MoNiSn (P63/mmc)

This crystal was derived from NbNiSn (P63/mmc) by replacing Nb by Mo.

How was it computed?
We optimised the atoms and lattice with plane-wave r2SCAN in our DFT code, keeping the symmetry. For comparison we relaxed it with PBEsol (our DFT code).

Computing times, on virtual CPUs of a shared AMD EPYC server
Method | k-points | One run
r2SCAN (our DFT code) | 10×10×7 | 34 s on 1 CPU
PBEsol (our DFT code) | 10×10×7 | 24 s on 1 CPU
r2SCAN (our DFT code, second run) | 10×10×7 | 20 s on 1 CPU
r2SCAN-L (VASP) | 10×10×7 | not given
HSE06 (our DFT code) | 8×8×6 | 51 s on 4 CPUs
N12-SX (VASP) | 8×8×6 | not given
One run is the wall time to compute the 6-atom cell from scratch, at fixed geometry with those k-points, plus any analysis of its bands, orbitals and charges, which differs between methods. N12-SX (VASP) takes its exact exchange from every second k-point along each axis.

The properties listed below are for a state with no moment on Ni. The plasma energy is the unscreened one, from the bands' slopes on the Fermi surface, which was sampled on a fine grid of its own, and not on the k-mesh. It is not the plasmon's energy, which is shifted by transitions between bands. Among metals that have been measured, Drude fits to optical data mostly come within 10% of such values for simple and noble metals. They are up to about 40% lower for transition metals and their compounds, and lower still for strongly correlated ones. The mean over directions is a root mean square. The product ρλ of resistivity and mean free path follows from the Fermi surface alone, which was sampled on a fine grid of its own, and not on the k-mesh. It assumes one mean free path λ for all electrons, and gives neither ρ nor λ by itself. The smaller it is, the less resistivity a thin film's or wire's surfaces add. As a guide to real films it is rough: among metals that have been measured, fits to resistivity against thickness match it for some, and are larger for most, at times tenfold. The mean over directions is a harmonic one. A review of the runs doubts the Drude plasma energy (mean over directions) and resistivity times mean free path, ρλ (mean over directions) from r2SCAN (our DFT code), r2SCAN (our DFT code, second run) and HSE06 (our DFT code), as a missing or small moment may come from starting with too little spin, or none.

Where are the atoms?
The crystal is hexagonal (P63/mmc). Its primitive cell in POSCAR format:
MoNiSn
1.0
4.4139 0 0
-2.2069 3.8225 0
0 0 5.4637
Ni Mo Sn
2 2 2
Direct
0.3333 0.6667 0.25
0.6667 0.3333 0.75
0 0 0
0 0 0.5
0.3333 0.6667 0.75
0.6667 0.3333 0.25

What is known of its stability?
At 0 K, PBEsol finds no imaginary vibration in a supercell of 192 atoms. In r2SCAN it is unstable against its elements.

What does the calculation predict?
Property | r2SCAN | PBEsol
Formation energy (eV/atom) | 0.119 | 0.029
Volume per atom (Å³) | 15.36 | 15.13
Drude plasma energy (mean over directions), in eV | 3.89 | 3.91
Resistivity times mean free path, ρλ (mean over directions), in 10⁻¹⁶ Ω m² | 10.1 | 9.5

It has no band gap in r2SCAN, and the states at the Fermi level are mainly Mo d and Ni d. It has none in HSE06 or N12-SX either.